Relaxed structures: Sc2Ir2O7

In Sc2Ir2O7, one Ir atom in 8 was replaced by V, Cr or Bi. All runs used one cell of 44 atoms, in which the atoms and the lattice relaxed.

Sc2Ir2O7 (Fd-3m), relaxed in r2SCAN:
{"group": "Fd-3m", "origin": 2, "cell": {"a": 9.851}, "sites": [["Ir", "16c", 0, 0, 0], ["O", "8b", 0.125, 0.125, 0.625], ["O", "48f", 0.0946, 0.375, 0.375], ["Sc", "16d", 0, 0, 0.5]]}

Sc2Ir2O7 (Fd-3m), relaxed in PBEsol:
{"group": "Fd-3m", "origin": 2, "cell": {"a": 9.813}, "sites": [["Ir", "16c", 0, 0, 0], ["O", "8b", 0.125, 0.125, 0.625], ["O", "48f", 0.0952, 0.375, 0.375], ["Sc", "16d", 0, 0, 0.5]]}

V substituting for Ir in Sc2Ir2O7 (Fd-3m), 1 in 8, spin-polarized, relaxed in r2SCAN:
{"group": "P2/m", "cell": {"a": 7.004, "b": 6.898, "c": 9.837, "beta": 91.17}, "sites": [["Ir", "1a", 0, 0, 0], ["Ir", "1f", 0, 0.5, 0.5], ["Ir", "1h", 0.5, 0.5, 0.5], ["Ir", "4o", 0.2445, 0.2492, 0.2497], ["O", "2m", 0.2401, 0, 0.348], ["O", "2m", 0.2523, 0, 0.6279], ["O", "2m", 0.2584, 0, 0.9219], ["O", "2n", 0.2497, 0.5, 0.1497], ["O", "2n", 0.2526, 0.5, 0.596], ["O", "2n", 0.2553, 0.5, 0.8752], ["O", "4o", 0.0158, 0.2171, 0.1294], ["O", "4o", 0.0281, 0.2818, 0.3745], ["O", "4o", 0.4611, 0.2067, 0.1236], ["O", "4o", 0.4691, 0.2781, 0.3737], ["Sc", "1b", 0, 0.5, 0], ["Sc", "1c", 0, 0, 0.5], ["Sc", "1e", 0.5, 0.5, 0], ["Sc", "1g", 0.5, 0, 0.5], ["Sc", "4o", 0.2568, 0.2507, 0.7501], ["V", "1d", 0.5, 0, 0]]}

V substituting for Ir in Sc2Ir2O7 (Fd-3m), 1 in 8, spin-polarized, relaxed in PBEsol (doubtful):
{"group": "P2/m", "cell": {"a": 6.977, "b": 6.867, "c": 9.793, "beta": 91.2}, "sites": [["Ir", "1a", 0, 0, 0], ["Ir", "1f", 0, 0.5, 0.5], ["Ir", "1h", 0.5, 0.5, 0.5], ["Ir", "4o", 0.2447, 0.2495, 0.25], ["O", "2m", 0.2388, 0, 0.3486], ["O", "2m", 0.2527, 0, 0.6273], ["O", "2m", 0.2569, 0, 0.9197], ["O", "2n", 0.2523, 0.5, 0.1519], ["O", "2n", 0.2527, 0.5, 0.5962], ["O", "2n", 0.2546, 0.5, 0.8763], ["O", "4o", 0.0175, 0.2187, 0.1289], ["O", "4o", 0.0269, 0.2825, 0.3733], ["O", "4o", 0.4609, 0.2074, 0.1237], ["O", "4o", 0.4701, 0.2792, 0.3727], ["Sc", "1b", 0, 0.5, 0], ["Sc", "1c", 0, 0, 0.5], ["Sc", "1e", 0.5, 0.5, 0], ["Sc", "1g", 0.5, 0, 0.5], ["Sc", "4o", 0.2563, 0.25, 0.751], ["V", "1d", 0.5, 0, 0]]}

V substituting for Ir in Sc2Ir2O7 (Fd-3m), 1 in 8, spin-polarized, relaxed in HSE06:
{"group": "P2/m", "cell": {"a": 7.005, "b": 6.865, "c": 9.806, "beta": 91.22}, "sites": [["Ir", "1a", 0, 0, 0], ["Ir", "1f", 0, 0.5, 0.5], ["Ir", "1h", 0.5, 0.5, 0.5], ["Ir", "4o", 0.2422, 0.2485, 0.2492], ["O", "2m", 0.2263, 0, 0.3447], ["O", "2m", 0.2536, 0, 0.6265], ["O", "2m", 0.2594, 0, 0.9251], ["O", "2n", 0.2555, 0.5, 0.8755], ["O", "2n", 0.2569, 0.5, 0.5942], ["O", "2n", 0.257, 0.5, 0.1517], ["O", "4o", 0.0149, 0.2171, 0.129], ["O", "4o", 0.02, 0.2856, 0.3712], ["O", "4o", 0.4605, 0.2038, 0.1235], ["O", "4o", 0.4653, 0.2749, 0.3745], ["Sc", "1b", 0, 0.5, 0], ["Sc", "1c", 0, 0, 0.5], ["Sc", "1e", 0.5, 0.5, 0], ["Sc", "1g", 0.5, 0, 0.5], ["Sc", "4o", 0.2575, 0.2527, 0.7475], ["V", "1d", 0.5, 0, 0]]}

Cr substituting for Ir in Sc2Ir2O7 (Fd-3m), 1 in 8, spin-polarized, relaxed in r2SCAN:
{"group": "P2/m", "cell": {"a": 6.957, "b": 6.96, "c": 9.835, "beta": 90.12}, "sites": [["Cr", "1c", 0, 0, 0.5], ["Ir", "1b", 0, 0.5, 0], ["Ir", "1e", 0.5, 0.5, 0], ["Ir", "1g", 0.5, 0, 0.5], ["Ir", "4o", 0.2513, 0.25, 0.2504], ["O", "2m", 0.248, 0, 0.5915], ["O", "2m", 0.249, 0, 0.8731], ["O", "2m", 0.2509, 0, 0.1559], ["O", "2n", 0.2482, 0.5, 0.6247], ["O", "2n", 0.2485, 0.5, 0.9079], ["O", "2n", 0.2497, 0.5, 0.3454], ["O", "4o", 0.0319, 0.2155, 0.3756], ["O", "4o", 0.0327, 0.2771, 0.1235], ["O", "4o", 0.4661, 0.2793, 0.1231], ["O", "4o", 0.4707, 0.2217, 0.3762], ["Sc", "1a", 0, 0, 0], ["Sc", "1d", 0.5, 0, 0], ["Sc", "1f", 0, 0.5, 0.5], ["Sc", "1h", 0.5, 0.5, 0.5], ["Sc", "4o", 0.2382, 0.2433, 0.7422]]}

Cr substituting for Ir in Sc2Ir2O7 (Fd-3m), 1 in 8, spin-polarized, relaxed in PBEsol (doubtful):
{"group": "P2/m", "cell": {"a": 6.948, "b": 6.899, "c": 9.787, "beta": 90.63}, "sites": [["Cr", "1d", 0.5, 0, 0], ["Ir", "1a", 0, 0, 0], ["Ir", "1f", 0, 0.5, 0.5], ["Ir", "1h", 0.5, 0.5, 0.5], ["Ir", "4o", 0.2484, 0.2497, 0.2494], ["O", "2m", 0.2464, 0, 0.3463], ["O", "2m", 0.2515, 0, 0.6271], ["O", "2m", 0.2544, 0, 0.9121], ["O", "2n", 0.2508, 0.5, 0.5925], ["O", "2n", 0.2511, 0.5, 0.1529], ["O", "2n", 0.2526, 0.5, 0.8757], ["O", "4o", 0.0233, 0.2201, 0.1269], ["O", "4o", 0.0341, 0.2807, 0.3761], ["O", "4o", 0.4663, 0.2121, 0.1235], ["O", "4o", 0.4701, 0.2793, 0.374], ["Sc", "1b", 0, 0.5, 0], ["Sc", "1c", 0, 0, 0.5], ["Sc", "1e", 0.5, 0.5, 0], ["Sc", "1g", 0.5, 0, 0.5], ["Sc", "4o", 0.2592, 0.2444, 0.7569]]}

Cr substituting for Ir in Sc2Ir2O7 (Fd-3m), 1 in 8, spin-polarized, relaxed in HSE06:
{"group": "P2/m", "cell": {"a": 6.882, "b": 7.006, "c": 9.822, "beta": 90.08}, "sites": [["Cr", "1c", 0, 0, 0.5], ["Ir", "1b", 0, 0.5, 0], ["Ir", "1e", 0.5, 0.5, 0], ["Ir", "1g", 0.5, 0, 0.5], ["Ir", "4o", 0.2496, 0.2502, 0.25], ["O", "2m", 0.2486, 0, 0.8717], ["O", "2m", 0.2495, 0, 0.157], ["O", "2m", 0.2504, 0, 0.5934], ["O", "2n", 0.2492, 0.5, 0.626], ["O", "2n", 0.2498, 0.5, 0.3436], ["O", "2n", 0.2499, 0.5, 0.9086], ["O", "4o", 0.0324, 0.2182, 0.3761], ["O", "4o", 0.0351, 0.2769, 0.1214], ["O", "4o", 0.4642, 0.2773, 0.1219], ["O", "4o", 0.4665, 0.2231, 0.378], ["Sc", "1a", 0, 0, 0], ["Sc", "1d", 0.5, 0, 0], ["Sc", "1f", 0, 0.5, 0.5], ["Sc", "1h", 0.5, 0.5, 0.5], ["Sc", "4o", 0.2412, 0.2424, 0.7413]]}

Bi substituting for Ir in Sc2Ir2O7 (Fd-3m), 1 in 8, relaxed in r2SCAN:
44
Lattice="-4.9951 -4.9915 -0.0181 -4.9654 4.9618 0.01 -0.0082 -0.0281 -9.9806" pbc="T T T"
O -4.946 2.819 -9.954
O -2.512 -2.369 -9.901
O -1.887 0.24 -9.681
Bi -8.872 1.031 -8.896
Sc -3.688 1.248 -8.769
Ir -1.284 -1.295 -8.705
Sc -6.117 -1.164 -8.618
O -5.557 2.162 -7.765
O -2.59 -0.365 -7.505
O -2.556 2.482 -7.491
O -4.816 -2.558 -7.381
O -7.463 0.189 -7.424
O -5.079 4.665 -7.396
O -4.99 -0.052 -7.132
Sc -1.343 1.069 -6.295
Ir -6.206 1.219 -6.25
Ir -3.775 -1.27 -6.214
Sc -8.572 -1.172 -6.111
O -7.413 2.503 -5.341
O -2.815 -0.007 -5.005
O -7.147 0.054 -4.972
O -4.947 2.163 -5.036
O -4.806 -2.051 -4.812
O -0.036 0.017 -4.822
O -7.423 -2.521 -4.722
Sc -1.361 -1.363 -3.868
Ir -6.223 -1.259 -3.779
Sc -3.772 -3.768 -3.698
Ir -3.721 1.243 -3.732
O -5.011 -0.003 -2.794
O -7.641 -0.516 -2.749
O -5.36 -2.567 -2.598
O -2.393 0.208 -2.497
O -7.489 2.401 -2.544
O -4.757 2.577 -2.524
O -9.643 0.283 -1.873
Sc -3.923 -1.317 -1.359
Ir -6.252 -3.725 -1.275
Ir -8.672 -1.286 -1.31
Sc -6.097 1.401 -1.148
O -2.805 2.165 -0.633
O -7.355 -0.234 -0.176
O -5.27 -2.43 -0.118
O -4.769 0.09 -0.012

Bi substituting for Ir in Sc2Ir2O7 (Fd-3m), 1 in 8, relaxed in PBEsol:
44
Lattice="-4.969 -4.9658 -0.0078 -4.9516 4.9484 0.0103 0.0024 -0.0181 -9.9397" pbc="T T T"
O -2.488 -2.343 -9.87
O -4.921 2.825 -9.912
O -1.88 0.258 -9.639
Bi -8.844 1.025 -8.87
Ir -1.269 -1.278 -8.671
Sc -3.668 1.261 -8.725
Sc -6.079 -1.144 -8.573
O -5.526 2.162 -7.739
O -2.573 -0.358 -7.478
O -7.426 0.184 -7.382
O -2.538 2.479 -7.448
O -4.798 -2.538 -7.341
O -5.061 4.653 -7.349
O -4.955 -0.034 -7.099
Sc -1.317 1.079 -6.272
Ir -3.751 -1.257 -6.185
Ir -6.177 1.222 -6.222
Sc -8.528 -1.15 -6.074
O -7.383 2.502 -5.319
O -2.798 0.001 -4.98
O -4.928 2.162 -5.007
O -7.111 0.072 -4.934
O -4.784 -2.051 -4.79
O -0.029 0.015 -4.803
O -7.394 -2.499 -4.681
Sc -1.348 -1.354 -3.853
Ir -6.193 -1.242 -3.752
Sc -3.75 -3.744 -3.672
Ir -3.703 1.245 -3.712
O -4.979 0.006 -2.785
O -7.601 -0.485 -2.717
O -5.335 -2.546 -2.577
O -2.382 0.225 -2.495
O -7.454 2.415 -2.531
O -4.731 2.569 -2.516
O -4.653 -4.648 -1.884
Ir -6.225 -3.698 -1.258
Ir -8.636 -1.264 -1.292
Sc -3.904 -1.309 -1.34
Sc -6.083 1.397 -1.132
O -2.794 2.169 -0.61
O -7.309 -0.211 -0.169
O -5.239 -2.4 -0.108
O -4.748 0.099 -0.014

Bi substituting for Ir in Sc2Ir2O7 (Fd-3m), 1 in 8, relaxed in HSE06:
44
Lattice="-5.0081 -5.0094 0.0058 -4.9233 4.9245 0.0114 0.0169 -0.0056 -9.9518" pbc="T T T"
O -4.727 0.045 -9.922
O -4.852 2.793 -9.894
O -2.464 -2.361 -9.845
O -1.808 0.241 -9.632
Bi -8.8 1.011 -8.837
Sc -3.612 1.275 -8.77
Ir -1.263 -1.281 -8.675
Sc -6.049 -1.15 -8.602
O -5.549 2.166 -7.73
O -2.564 -0.341 -7.481
O -2.514 2.486 -7.474
O -7.406 0.158 -7.378
O -5.019 4.667 -7.406
O -4.781 -2.542 -7.331
O -4.907 0.021 -7.032
Sc -1.347 1.07 -6.302
Ir -3.768 -1.238 -6.17
Ir -6.178 1.195 -6.206
Sc -8.534 -1.208 -6.067
O -2.508 -2.489 -5.305
O -2.837 0.043 -5.034
O -4.885 2.132 -5.049
O -7.149 0.026 -4.938
O -4.816 -2.014 -4.759
O -0.058 0.019 -4.799
O -7.425 -2.53 -4.68
Sc -1.371 -1.369 -3.833
Sc -3.773 -3.755 -3.712
Ir -6.219 -1.287 -3.741
Ir -3.713 1.218 -3.721
O -7.639 -0.61 -2.751
O -5.003 -0.042 -2.769
O -5.319 -2.59 -2.566
O -2.404 0.144 -2.464
O -7.445 2.32 -2.52
O -4.752 2.536 -2.493
O -9.595 0.22 -1.81
Sc -3.913 -1.343 -1.369
Ir -6.215 -3.769 -1.252
Ir -8.653 -1.337 -1.288
Sc -6.041 1.374 -1.119
O -2.765 2.122 -0.676
O -7.322 -0.299 -0.161
O -5.269 -2.458 -0.108
